Magnetic moments of Cd3Cr2Si4O14 (C2)

The starting structure is that of Pb3Ga2Ge4O14 (P321), with Ga replaced by Cr, Pb replaced by Cd, and Ge replaced by Si.

VASP relaxed the atoms and the lattice in PBE+U, with PBE PAW potentials (O, Si, Cr_pv, Cd), a 520 eV cutoff, Gaussian smearing of 0.05 eV, U = 3.7 eV on Cr d and 3×3×5 k-points along the computed cell's own vectors. r2SCAN was run once at that geometry, with no U, from the same starting spins. Its potential for Cr has the 3p shell in the core. The spins are collinear and spin–orbit coupling is left out, so no moment has an orbital part. An atom's moment is the part within a sphere round it, so the atoms' moments needn't add up to the cell's. In a test, such moments on V to Ni lay typically 0.2 to 0.4 μB from measured ordered moments. In a test, a search of spin orders like the one below ended with antiparallel spins for three in four known antiferromagnets, and with parallel ones for seven in eight ferromagnets.

Computing times, on virtual CPUs of a shared server
Method | k-points | Work | Runs | Total CPU time
PBE+U (VASP) | 3×3×5 | 1 cell of 23 atoms, relaxed | 35 | 10 h
r2SCAN (VASP) | 3×3×5 | 1 cell of 23 atoms, fixed geometry | 1 | 53 min
A total includes any relaxation, mostly from another method's geometry, and further runs for band edges, spin states, other properties or references, whose cells and meshes can differ.

The PBE+U formation energy is against the pure elements, each relaxed by the same method but with no U on Cr. It includes the fitted corrections of Wang et al. (2021) that the Materials Project uses: −0.687 eV for each O and −1.999 eV for each Cr. In a test on known compounds, such values lay typically 0.05 eV per atom from measured enthalpies, and over 0.18 in one case of ten. It doesn't show whether the crystal is stable against other compounds.

Net spin moment of the 23-atom cell: PBE+U gives 6.00 μB, r2SCAN gives 6.00 μB
Formation energy: PBE+U gives −2.393 eV/atom
Volume: PBE+U gives 11.92 Å³ per atom

In PBE+U the state given has parallel spins, and a gap at the computed k-points. Its spins started with sizes of 4 μB on Cr. The crystal was first relaxed from a start with parallel spins, and one other pattern of signs was then tried at that geometry. The first state was taken further. The other had antiparallel spins that cancel, and lay 11 meV per atom of Cr above it. An order that wasn't tried may lie lower. While the symmetry was kept, the lowest of these states had partly filled d levels and no gap. So it was relaxed again with no symmetry, which lets the d orbitals fill otherwise. That lowered it by 99 meV per atom, and gave the structure and values here. The orders weren't compared again. Any distortions of under 0.02 Å were then averaged out. The crystal started in the space group P321 and ended in C2. That change may belong to this one state at 0 K, and need not be seen in a sample.

The crystal is monoclinic (C2). Its 23-atom cell in POSCAR format:
Cd3Cr2Si4O14
1.0
8.1603 0.6354 0.0746
-3.5297 7.3849 -0.0747
0.0411 -0.0237 4.3872
O Si Cr Cd
14 4 2 3
Direct
0.5977 0.3206 0.842
0.59 0.7653 0.6591
0.3009 0.8383 0.6924
0.8135 0.9263 0.2328
0.0967 0.1942 0.24
0.8385 0.3007 0.305
0.893 0.1154 0.7723
0.4449 0.1135 0.3329
0.7656 0.5897 0.3384
0.1156 0.8928 0.2252
0.9265 0.8132 0.7647
0.1138 0.4446 0.6646
0.3208 0.5974 0.1555
0.1945 0.0964 0.7574
0.2588 0.9855 0.4935
0.003 0.0027 0.9987
0.9857 0.2585 0.5039
0.7757 0.7755 0.4987
0.6368 0.3446 0.4164
0.3448 0.6365 0.5811
0.6016 0.0196 0.948
0.0198 0.6014 0.0494
0.352 0.3518 0.9987

Spin moments in μB, in the same order of atoms:
PBE+U: −0.03 0.00 −0.02 0.00 0.00 −0.02 0.00 0.00 0.00 0.00 0.00 0.00 −0.03 0.00 0.00 0.00 0.00 0.00 2.89 2.89 0.01 0.01 0.01
r2SCAN: 0.00 0.01 0.00 0.00 0.00 0.00 0.00 0.01 0.01 0.00 0.00 0.01 0.00 0.00 0.00 0.00 0.00 0.01 2.80 2.80 0.01 0.01 0.02